Orthorhombic B5N2Sb3 from first principles

This crystal was built from B5N2P3 (Imm2; itself made from BP by substitution) by replacing P by Sb.

Method
VASP relaxed the cell in PBE, with PBE PAW potentials (B, N, Sb), a 520 eV cutoff, Gaussian smearing of 0.1 eV. A copy was also relaxed with the machine-learned potential PET-MAD-S 1.6.

Computing times, on virtual CPUs of a shared server
Method | k-points | One run
PBE (VASP) | 11×11×11 | 5.3 min on 2 CPUs
PET-MAD-S 1.6 | n/a | under 1 s on 1 CPU
One run is the wall time to compute the 10-atom cell from scratch, at fixed geometry with those k-points, plus any analysis of its bands, orbitals and charges, which differs between methods.

A machine-learned potential finds that this structure, once disturbed, distorts and gains at least 225 meV per atom. The density of states is a broadened average over interpolated bands, and can be 20% or more from the value at the Fermi level itself.

Structure
The crystal is orthorhombic (Imm2). Its primitive cell in JSON:
{"lattice_angstrom": [[0.0, -3.3362, 0.0], [-4.7276, 0.0, 0.0], [-2.3638, 1.6681, -8.0725]], "species": ["B", "B", "B", "B", "B", "N", "N", "Sb", "Sb", "Sb"], "fractional": [[0.0978, 0.8198, 0.1956], [0.6678, 0.3899, 0.3357], [0.3322, 0.7256, 0.6643], [0.9022, 0.0155, 0.8044], [0.5, 0.5731, 0.0], [0.5874, 0.6498, 0.1747], [0.4126, 0.8245, 0.8253], [0.1989, 0.0505, 0.3979], [0.8011, 0.4484, 0.6021], [0.0, 0.253, 0.0]]}

Properties
Property | Method and value
Formation energy (eV/atom) | PBE gives 0.521, PET-MAD-S 1.6 gives 0.518
Volume per atom (Å³) | PBE gives 12.73, PET-MAD-S 1.6 gives 12.62
Density of states at E_F (states/eV per atom) | PBE gives 0.11

It has no band gap in PBE, and the states at the Fermi level are mainly B p and Sb p.

Stability
At 0 K, PET-MAD-S 1.6 finds it unstable, with imaginary vibration at the zone centre (down to 417i cm⁻¹). In PBE it is unstable against its elements.